TiRh2Ge2 (I4/mmm)

This crystal was modelled from ScRh2Ge2 (I4/mmm) by replacing Sc by Ti.

We optimised the atoms and lattice with plane-wave r2SCAN in our DFT code, keeping the symmetry. For comparison we relaxed it with the hybrid HSE06 (our DFT code), PBEsol (our DFT code) and the machine-learned potential PET-OMat-S.

Computing times, on virtual CPUs of a shared Intel Xeon server
Method | k-points | One run
r2SCAN (our DFT code) | 10×10×10 | 2.3 min on 2 CPUs
PBEsol (our DFT code) | 10×10×10 | 90 s on 1 CPU
r2SCAN+rVV10 (VASP) | 10×10×10 | not given
TM (VASP) | 10×10×10 | not given
HSE06 (our DFT code) | 8×8×8 | 1.9 min on 4 CPUs
PET-OMat-S | n/a | under 1 s on 1 CPU
One run is the wall time to compute the 5-atom cell from scratch, at fixed geometry with those k-points, plus any analysis of its bands, orbitals and charges, which differs between methods.

HSE06 tends to make a metal's bands too wide and its moments too large, so a GGA is often nearer to measurement. The density of states is a broadened average over interpolated bands, and can be 20% or more from the value at the Fermi level itself.

Formation energy (eV/atom): r2SCAN gives −0.471, HSE06 gives −0.590, PBEsol gives −0.474, PET-OMat-S gives −0.412
Volume per atom (Å³): r2SCAN gives 15.88, HSE06 gives 15.70, PBEsol gives 15.67, PET-OMat-S gives 16.29
Bulk modulus (GPa): HSE06 gives 176, PBEsol gives 172, PET-OMat-S gives 148
Density of states at E_F (states/eV per atom): r2SCAN gives 0.55, HSE06 gives 0.41, PBEsol gives 0.57
Shear modulus (GPa): HSE06 gives 45, PBEsol gives 41, PET-OMat-S gives 27
Debye temperature from elasticity (K): HSE06 gives 310, PBEsol gives 296, PET-OMat-S gives 242
Highest phonon at Γ (cm⁻¹): r2SCAN gives 341, HSE06 gives 348, PBEsol gives 346, PET-OMat-S gives 325

It has no band gap in r2SCAN, and the states at the Fermi level are mainly Ti d and Rh d. It has none in HSE06 either.

At 0 K, r2SCAN finds no imaginary vibration at the zone centre, though PET-OMat-S finds it unstable, with imaginary vibration in a supercell of 40 atoms (down to 48i cm⁻¹).

The crystal is tetragonal (I4/mmm). Its primitive cell in extended XYZ format, in Å:
5
Lattice="-3.9467 -0.0008 0 0.0008 -3.9467 0 -1.9729 -1.9737 5.0972" pbc="T T T"
Ti 0 0 0
Ge -3.946 -3.947 3.919
Ge -1.973 -1.974 1.178
Rh -3.946 -1.974 2.549
Rh -1.973 -3.947 2.549